Relaxed structures: Zn2In2O5

Films of Zn2In2O5 with (11-20) faces were cut to different thicknesses. Each has the bulk's composition, and bare surfaces. Indices refer to the conventional cell of the ordered crystal (R3m). The in-plane lattice was held at the bulk's, and all atoms relaxed.

Zn2In2O5 (R3m), relaxed in PBEsol (our DFT code):
{"group": "R3m", "cell": {"a": 3.434, "c": 34.037}, "sites": [["In", "3a", 0, 0, 0.4204], ["In", "3a", 0, 0, 0.5866], ["O", "3a", 0, 0, 0.0569], ["O", "3a", 0, 0, 0.5224], ["O", "3a", 0, 0, 0.6504], ["O", "3a", 0, 0, 0.7833], ["O", "3a", 0, 0, 0.9191], ["Zn", "3a", 0, 0, 0.8407], ["Zn", "3a", 0, 0, 0.9997]]}

Zn2In2O5 (R3m), relaxed in r2SCAN+D3(BJ)-ATM (our DFT code):
{"group": "R3m", "cell": {"a": 3.427, "c": 34.013}, "sites": [["In", "3a", 0, 0, 0.4204], ["In", "3a", 0, 0, 0.5866], ["O", "3a", 0, 0, 0.0569], ["O", "3a", 0, 0, 0.5225], ["O", "3a", 0, 0, 0.6504], ["O", "3a", 0, 0, 0.7833], ["O", "3a", 0, 0, 0.9192], ["Zn", "3a", 0, 0, 0.8406], ["Zn", "3a", 0, 0, 0.9997]]}

Zn2In2O5 (R3m), relaxed in PBEsol+D3 (SIESTA):
{"group": "R3m", "cell": {"a": 3.449, "c": 33.895}, "sites": [["In", "3a", 0, 0, 0.4206], ["In", "3a", 0, 0, 0.5866], ["O", "3a", 0, 0, 0.0568], ["O", "3a", 0, 0, 0.5223], ["O", "3a", 0, 0, 0.6506], ["O", "3a", 0, 0, 0.7835], ["O", "3a", 0, 0, 0.9186], ["Zn", "3a", 0, 0, 0.8413], ["Zn", "3a", 0, 0, 0.9994]]}

The (11-20) surface of Zn2In2O5 (R3m), 3.4 Å film, relaxed in HSE06 (our DFT code):
18
Lattice="11.5831 0.0146 0 -1.0224 5.8504 0 0 0 14.7172" pbc="T T F"
O 8.714 2.802 6.299
O 10.847 0.957 6.387
O 1.059 3.629 6.445
O 6.821 0.106 6.607
In 8.794 0.785 6.61
O 3.88 1.209 6.704
Zn 10.807 2.889 6.697
Zn 5.714 1.559 7.086
In 1.851 5.328 7.27
In 2.362 2.403 7.447
Zn 5.203 4.485 7.631
O 3.368 4.134 8.013
Zn 10.296 5.814 8.021
O 6.309 3.031 8.111
In 8.283 3.71 8.107
O 1.571 0.704 8.272
O 10.335 3.882 8.331
O 8.203 5.728 8.418

The (11-20) surface of Zn2In2O5 (R3m), 3.4 Å film, relaxed in PBEsol (our DFT code):
18
Lattice="11.5174 0 0 -1.024 5.8595 0 0 0 14.7172" pbc="T T F"
O 8.675 2.81 6.278
O 10.809 0.954 6.376
O 1.042 3.627 6.411
O 6.759 0.098 6.593
In 8.74 0.785 6.621
O 3.86 1.194 6.685
Zn 10.749 2.874 6.72
Zn 5.673 1.551 7.115
In 1.824 5.323 7.281
In 2.336 2.393 7.436
Zn 5.161 4.481 7.602
O 3.348 4.124 8.032
Zn 10.237 5.804 7.997
O 6.247 3.027 8.125
In 8.228 3.715 8.096
O 1.554 0.698 8.306
O 10.297 3.884 8.341
O 8.163 5.74 8.44

The (11-20) surface of Zn2In2O5 (R3m), 3.4 Å film, relaxed in r2SCAN (our DFT code):
18
Lattice="11.54 0.0047 0 -1.0236 5.8573 0 0 0 14.7172" pbc="T T F"
O 8.691 2.803 6.297
O 10.829 0.952 6.378
O 1.041 3.629 6.423
O 6.781 0.102 6.596
In 8.764 0.772 6.597
O 3.866 1.209 6.702
Zn 10.766 2.88 6.705
Zn 5.689 1.556 7.105
In 1.827 5.332 7.264
In 2.339 2.403 7.453
Zn 5.177 4.485 7.612
O 3.354 4.138 8.015
Zn 10.254 5.809 8.012
O 6.269 3.03 8.121
In 8.252 3.7 8.12
O 1.552 0.7 8.294
O 10.317 3.88 8.339
O 8.179 5.732 8.42

The (11-20) surface of Zn2In2O5 (R3m), 3.4 Å film, relaxed in r2SCAN+D3(BJ)-ATM (our DFT code):
18
Lattice="11.509 0.0026 0 -1.022 5.8478 0 0 0 14.7172" pbc="T T F"
O 8.666 2.795 6.298
O 10.806 0.944 6.376
O 1.037 3.626 6.414
O 6.761 0.095 6.589
In 8.743 0.762 6.591
O 3.852 1.216 6.695
Zn 10.736 2.874 6.699
Zn 5.675 1.551 7.103
In 1.817 5.329 7.256
In 2.328 2.405 7.461
Zn 5.164 4.475 7.615
O 3.341 4.14 8.022
Zn 10.225 5.798 8.018
O 6.25 3.019 8.129
In 8.232 3.686 8.126
O 1.548 0.702 8.303
O 10.295 3.868 8.341
O 8.155 5.719 8.419

The (11-20) surface of Zn2In2O5 (R3m), 3.4 Å film, relaxed in PBEsol+D3 (SIESTA):
18
Lattice="11.4718 -0.0166 0 -1.0284 5.8845 0 0 0 14.7172" pbc="T T F"
O 8.624 2.8 6.266
O 10.799 0.936 6.367
O 1.038 3.653 6.353
O 6.713 0.055 6.537
In 8.711 0.744 6.593
O 3.83 1.238 6.629
Zn 10.697 2.877 6.698
Zn 5.662 1.537 7.096
In 1.797 5.372 7.248
In 2.312 2.43 7.469
Zn 5.148 4.48 7.621
Zn 10.183 5.819 8.019
In 8.197 3.686 8.124
O 3.316 4.18 8.088
O 6.199 2.997 8.18
O 1.553 0.711 8.364
O 10.284 3.878 8.35
O 8.11 5.742 8.452

The (11-20) surface of Zn2In2O5 (R3m), 5.2 Å film, relaxed in HSE06 (our DFT code):
27
Lattice="11.5831 0.0146 0 -1.0224 5.8504 0 0 0 16.4344" pbc="T T F"
In 8.685 0.682 6.447
O 7.878 2.561 6.358
O 6.742 0.01 6.533
O 10.718 1.025 6.497
O 3.89 1.435 6.603
O 1.42 3.524 6.564
Zn 5.866 1.76 6.683
In 2.058 5.436 6.731
Zn -0.305 2.791 6.773
O 1.742 0.481 8.217
In 2.805 2.494 8.217
O 5.87 3.006 8.217
In 8.081 3.422 8.217
O 10.299 3.761 8.217
O 3.352 4.574 8.217
Zn 5.317 4.891 8.217
O 8.086 5.47 8.217
Zn 10.279 5.84 8.217
Zn -0.305 2.791 9.661
In 2.058 5.436 9.703
O 3.89 1.435 9.831
Zn 5.866 1.76 9.751
O 6.742 0.01 9.901
O 10.718 1.025 9.937
O 1.42 3.524 9.87
In 8.685 0.682 9.988
O 7.878 2.561 10.077

The (11-20) surface of Zn2In2O5 (R3m), 5.2 Å film, relaxed in PBEsol (our DFT code):
27
Lattice="11.5174 0 0 -1.024 5.8595 0 0 0 16.4344" pbc="T T F"
O 7.781 2.561 6.342
In 8.637 0.688 6.448
O 10.682 1.019 6.49
O 5.669 5.844 6.529
O 3.869 1.443 6.584
O 1.43 3.506 6.551
Zn 5.827 1.738 6.701
In 2.034 5.443 6.728
Zn -0.283 2.785 6.807
O 1.711 0.478 8.217
In 2.802 2.502 8.217
O 5.788 3.006 8.217
In 8.016 3.412 8.217
O 10.236 3.759 8.217
O 3.34 4.595 8.217
Zn 5.289 4.904 8.217
O 8.066 5.471 8.217
Zn 10.212 5.842 8.217
Zn -0.283 2.785 9.628
Zn 5.827 1.738 9.733
In 2.034 5.443 9.707
O 10.682 1.019 9.944
O 3.869 1.443 9.85
O 1.43 3.506 9.884
O 5.669 5.844 9.905
In 8.637 0.688 9.986
O 7.781 2.561 10.093

The (11-20) surface of Zn2In2O5 (R3m), 5.2 Å film, relaxed in r2SCAN (our DFT code):
27
Lattice="11.54 0.0047 0 -1.0236 5.8573 0 0 0 16.4344" pbc="T T F"
O 7.824 2.554 6.349
In 8.653 0.67 6.437
O 10.694 1.015 6.5
O 5.678 5.852 6.531
O 3.881 1.448 6.598
O 1.421 3.516 6.568
Zn 5.843 1.754 6.692
In 2.044 5.448 6.723
Zn -0.293 2.782 6.794
O 1.723 0.482 8.217
In 2.799 2.508 8.217
O 5.823 3.011 8.217
In 8.043 3.414 8.217
O 10.258 3.756 8.217
O 3.342 4.599 8.217
Zn 5.294 4.9 8.217
O 8.059 5.47 8.217
Zn 10.239 5.836 8.217
Zn -0.293 2.782 9.64
Zn 5.843 1.754 9.742
In 2.044 5.448 9.711
O 3.881 1.448 9.837
O 10.694 1.015 9.935
O 1.421 3.516 9.866
O 5.678 5.852 9.903
In 8.653 0.67 9.997
O 7.824 2.554 10.086

The (11-20) surface of Zn2In2O5 (R3m), 5.2 Å film, relaxed in r2SCAN+D3(BJ)-ATM (our DFT code):
27
Lattice="11.509 0.0026 0 -1.022 5.8478 0 0 0 16.4344" pbc="T T F"
O 7.804 2.548 6.347
In 8.63 0.663 6.433
O 10.67 1.004 6.495
O 5.658 5.838 6.527
O 3.869 1.452 6.595
O 1.417 3.511 6.569
Zn 5.827 1.753 6.689
In 2.036 5.442 6.722
Zn -0.293 2.772 6.794
O 1.716 0.485 8.217
In 2.792 2.509 8.217
O 5.806 3.005 8.217
In 8.021 3.405 8.217
O 10.23 3.744 8.217
O 3.332 4.598 8.217
Zn 5.282 4.894 8.217
O 8.034 5.459 8.217
Zn 10.211 5.821 8.217
Zn -0.293 2.772 9.64
Zn 5.827 1.753 9.745
In 2.036 5.442 9.712
O 3.869 1.452 9.84
O 10.67 1.004 9.939
O 1.417 3.511 9.866
O 5.658 5.838 9.908
In 8.63 0.663 10.001
O 7.804 2.548 10.088

The (11-20) surface of Zn2In2O5 (R3m), 5.2 Å film, relaxed in PBEsol+D3 (SIESTA):
27
Lattice="11.4718 -0.0166 0 -1.0284 5.8845 0 0 0 16.4344" pbc="T T F"
O 7.742 2.567 6.308
In 8.606 0.67 6.423
O 10.669 0.976 6.463
O 3.835 1.475 6.543
O 1.438 3.51 6.524
O 5.619 5.848 6.501
Zn 5.796 1.738 6.689
In 2.002 5.478 6.713
Zn -0.287 2.785 6.798
O 1.685 0.5 8.217
In 2.809 2.535 8.217
O 5.738 3.005 8.217
In 7.979 3.385 8.217
O 10.198 3.738 8.217
O 3.328 4.651 8.217
Zn 5.286 4.931 8.217
O 8.027 5.469 8.217
Zn 10.156 5.836 8.217
Zn -0.287 2.785 9.637
Zn 5.796 1.738 9.745
In 2.002 5.478 9.721
O 3.835 1.475 9.891
O 1.438 3.51 9.911
O 5.619 5.848 9.933
In 8.606 0.67 10.011
O 10.669 0.976 9.972
O 7.742 2.567 10.126

The (11-20) surface of Zn2In2O5 (R3m), 6.9 Å film, relaxed in HSE06 (our DFT code):
36
Lattice="11.5831 0.0146 0 -1.0224 5.8504 0 0 0 18.1516" pbc="T T F"
O 7.816 2.532 6.252
In 8.662 0.676 6.471
O 10.683 1.053 6.542
O 5.708 5.829 6.548
O 3.944 1.399 6.63
O 1.461 3.489 6.55
Zn 5.881 1.754 6.751
Zn -0.286 2.807 6.829
In 2.072 5.408 6.908
In 2.703 2.45 8.037
In 8.155 3.465 8.038
O 10.308 3.853 8.124
Zn 11.36 0.042 8.187
O 1.748 0.488 8.228
Zn 5.262 4.859 8.185
O 6.034 3.032 8.315
O 8.025 5.496 8.275
O 3.3 4.51 8.37
O 6.545 0.107 9.837
O 3.811 1.585 9.782
O 8.536 2.57 9.876
O 1.237 3.414 9.924
O 10.819 0.928 10.028
Zn 5.773 1.933 9.966
Zn 10.848 2.967 9.964
In 8.667 0.54 10.114
In 2.192 5.375 10.115
In 2.583 2.483 11.244
Zn -0.797 5.733 11.323
Zn 5.369 4.68 11.401
O 3.433 4.324 11.522
O 1.972 0.563 11.601
O 6.22 2.904 11.603
O 10.172 3.978 11.61
In 8.15 3.601 11.68
O 7.304 5.458 11.899

The (11-20) surface of Zn2In2O5 (R3m), 6.9 Å film, relaxed in PBEsol (our DFT code):
36
Lattice="11.5174 0 0 -1.024 5.8595 0 0 0 18.1516" pbc="T T F"
O 7.722 2.53 6.225
In 8.614 0.684 6.483
O 10.651 1.047 6.545
O 1.46 3.476 6.519
O 3.912 1.405 6.625
O 5.654 5.818 6.553
Zn 5.834 1.734 6.778
Zn -0.272 2.808 6.857
In 2.051 5.408 6.903
In 8.103 3.462 8.019
In 2.668 2.45 8.058
O 10.253 3.861 8.116
Zn 11.282 0.036 8.203
Zn 5.231 4.859 8.187
O 1.735 0.456 8.271
O 5.985 3.032 8.324
O 8.01 5.504 8.284
O 3.29 4.513 8.369
O 6.497 0.102 9.828
O 3.802 1.583 9.782
O 8.522 2.574 9.868
Zn 10.77 2.966 9.949
O 1.223 3.386 9.881
O 10.765 0.931 10.036
Zn 5.743 1.929 9.965
In 8.615 0.533 10.132
In 2.156 5.38 10.094
In 2.563 2.478 11.249
Zn -0.784 5.738 11.294
Zn 5.322 4.664 11.374
O 3.4 4.335 11.526
O 1.972 0.546 11.633
O 6.166 2.889 11.598
O 10.139 3.977 11.607
In 8.102 3.614 11.669
O 7.21 5.46 11.927

The (11-20) surface of Zn2In2O5 (R3m), 6.9 Å film, relaxed in r2SCAN (our DFT code):
36
Lattice="11.54 0.0047 0 -1.0236 5.8573 0 0 0 18.1516" pbc="T T F"
O 7.762 2.525 6.237
In 8.63 0.667 6.467
O 1.455 3.483 6.54
O 10.663 1.046 6.553
O 3.925 1.413 6.638
O 5.665 5.825 6.552
Zn 5.851 1.749 6.768
Zn -0.279 2.805 6.848
In 2.063 5.414 6.891
In 8.123 3.461 8.028
In 2.675 2.457 8.064
O 10.273 3.856 8.123
Zn 11.315 0.033 8.2
Zn 5.239 4.86 8.188
O 1.747 0.457 8.265
O 6.002 3.036 8.321
O 8.004 5.499 8.277
O 3.293 4.523 8.366
O 6.514 0.107 9.83
O 3.805 1.595 9.786
O 8.516 2.571 9.874
O 1.235 3.386 9.887
O 10.785 0.927 10.029
Zn 5.751 1.932 9.964
Zn 10.803 2.962 9.952
In 8.634 0.533 10.123
In 2.163 5.385 10.087
In 2.575 2.485 11.261
Zn -0.791 5.734 11.303
Zn 5.34 4.677 11.383
O 3.413 4.342 11.514
O 1.967 0.554 11.612
O 6.177 2.896 11.599
O 10.151 3.974 11.599
In 8.118 3.595 11.684
O 7.25 5.454 11.914

The (11-20) surface of Zn2In2O5 (R3m), 6.9 Å film, relaxed in r2SCAN+D3(BJ)-ATM (our DFT code):
36
Lattice="11.509 0.0026 0 -1.022 5.8478 0 0 0 18.1516" pbc="T T F"
O 7.742 2.521 6.236
In 8.607 0.661 6.465
O 10.639 1.035 6.55
O 1.452 3.477 6.537
O 5.645 5.812 6.548
O 3.91 1.416 6.637
Zn 5.834 1.746 6.769
Zn -0.279 2.797 6.849
In 2.056 5.407 6.889
In 8.101 3.453 8.029
In 2.665 2.456 8.069
O 10.247 3.846 8.124
Zn 11.285 0.03 8.202
Zn 5.226 4.853 8.188
O 1.743 0.454 8.271
O 5.985 3.029 8.322
O 7.98 5.489 8.277
O 3.284 4.52 8.366
O 6.496 0.105 9.83
O 3.795 1.596 9.785
O 8.491 2.566 9.875
Zn 10.774 2.954 9.949
O 1.232 3.378 9.881
O 10.758 0.922 10.027
Zn 5.737 1.929 9.964
In 8.612 0.529 10.123
In 2.154 5.38 10.083
In 2.567 2.483 11.262
Zn -0.79 5.721 11.302
Zn 5.323 4.67 11.383
O 3.399 4.34 11.515
O 1.963 0.553 11.615
O 6.156 2.888 11.603
O 10.128 3.959 11.602
In 8.096 3.585 11.687
O 7.231 5.445 11.916

The (11-20) surface of Zn2In2O5 (R3m), 6.9 Å film, relaxed in PBEsol+D3 (SIESTA):
36
Lattice="11.4718 -0.0166 0 -1.0284 5.8845 0 0 0 18.1516" pbc="T T F"
O 7.681 2.54 6.181
In 8.585 0.68 6.458
O 10.645 1.015 6.521
O 1.466 3.477 6.466
O 5.606 5.827 6.526
O 3.866 1.426 6.591
Zn 5.797 1.726 6.782
Zn -0.272 2.818 6.857
In 2.021 5.431 6.89
In 8.068 3.456 8
In 2.641 2.468 8.07
O 10.216 3.86 8.118
Zn 11.222 0.017 8.211
Zn 5.221 4.878 8.182
O 1.725 0.436 8.322
O 5.951 3.034 8.321
O 7.982 5.517 8.28
O 3.281 4.543 8.371
O 6.466 0.092 9.83
O 3.795 1.601 9.781
O 1.211 3.378 9.83
O 8.496 2.575 9.872
Zn 10.708 2.959 9.94
O 10.73 0.918 10.034
Zn 5.735 1.936 9.969
In 2.127 5.41 10.081
In 8.582 0.514 10.152
In 2.536 2.489 11.261
Zn -0.786 5.76 11.295
Zn 5.283 4.668 11.37
O 6.121 2.884 11.626
O 10.131 3.957 11.631
O 3.351 4.368 11.561
O 1.98 0.534 11.685
In 8.07 3.622 11.694
O 7.167 5.483 11.97
